Relaxed structures: Fe2Pt2Pd5

Films of Fe2Pt2Pd5 were cut with (001) or (100) faces. Each has the bulk's composition, and bare surfaces. Indices refer to the conventional cell of the ordered crystal (C2/m). The in-plane lattice was held at the bulk's, and all atoms relaxed.

Fe2Pt2Pd5 (C2/m), spin-polarized, relaxed in PBEsol:
{"group": "C2/m", "cell": {"a": 8.631, "b": 3.789, "c": 8.182, "beta": 108.0}, "sites": [["Fe", "4i", 0.001, 0, 0.6694], ["Pd", "2a", 0, 0, 0], ["Pd", "4i", 0.1618, 0.5, 0.5544], ["Pd", "4i", 0.1637, 0.5, 0.8834], ["Pt", "4i", 0.1649, 0.5, 0.2266]]}

The (001) surface of Fe2Pt2Pd5 (C2/m), 7.8 Å film, spin-polarized, relaxed in PBEsol:
9
Lattice="3.7886 0 0 -1.8943 4.3155 0 0 0 19.9361" pbc="T T F"
Pd 1.894 0.069 6.536
Fe 0 1.66 7.489
Pt 1.894 3.311 8.111
Pd 1.894 0.803 9.071
Pd 0 2.531 9.968
Pd 1.894 4.26 10.866
Pt 1.894 1.751 11.825
Fe 0 3.402 12.447
Pd 0 0.678 13.4

The (100) surface of Fe2Pt2Pd5 (C2/m), 8.2 Å film, spin-polarized, relaxed in PBEsol:
18
Lattice="8.1821 0 0 0 3.7886 0 0 0 19.8147" pbc="T T F"
Pd 8.117 0 6.495
Pt 2.827 0 6.599
Pd 5.464 0 6.574
Pd 1.334 1.894 7.799
Fe 4.029 1.894 7.903
Fe 6.844 1.894 7.87
Pd 2.712 0 9.219
Pd 5.41 0 9.195
Pt 8.108 0 9.174
Pd 1.3 1.894 10.596
Pt 4.086 1.894 10.641
Pd 6.785 1.894 10.62
Fe 5.35 0 11.945
Fe 8.165 0 11.912
Pd 2.679 0 12.016
Pt 1.185 1.894 13.216
Pd 6.73 1.894 13.24
Pd 4.078 1.894 13.32
